Relaxed structures: Fe6CoPt

In Fe6CoPt, a fraction x of the Co atoms was replaced by Ni. Every composition used one cell of 16 atoms with 2 of these sites, and the atoms and the lattice relaxed.

Fe6CoPt (P4/mmm), spin-polarized, relaxed in r2SCAN (VASP):
{"group": "P4/mmm", "cell": {"a": 4.111, "c": 5.799}, "sites": [["Co", "1a", 0, 0, 0], ["Fe", "1c", 0.5, 0.5, 0], ["Fe", "1d", 0.5, 0.5, 0.5], ["Fe", "4i", 0, 0.5, 0.238], ["Pt", "1b", 0, 0, 0.5]]}

Fe12CoNiPt2 (I4/mmm), spin-polarized, relaxed in PBEsol (VASP):
{"group": "I4/mmm", "cell": {"a": 5.697, "c": 11.621}, "sites": [["Co", "2b", 0, 0, 0.5], ["Fe", "4c", 0, 0.5, 0], ["Fe", "4d", 0, 0.5, 0.25], ["Fe", "16m", 0.2487, 0.2487, 0.3815], ["Ni", "2a", 0, 0, 0], ["Pt", "4e", 0, 0, 0.2486]]}

Fe6NiPt (P4/mmm), spin-polarized, relaxed in r2SCAN (VASP):
{"group": "P4/mmm", "cell": {"a": 4.038, "c": 6.032}, "sites": [["Fe", "1c", 0.5, 0.5, 0], ["Fe", "1d", 0.5, 0.5, 0.5], ["Fe", "4i", 0, 0.5, 0.2394], ["Ni", "1a", 0, 0, 0], ["Pt", "1b", 0, 0, 0.5]]}
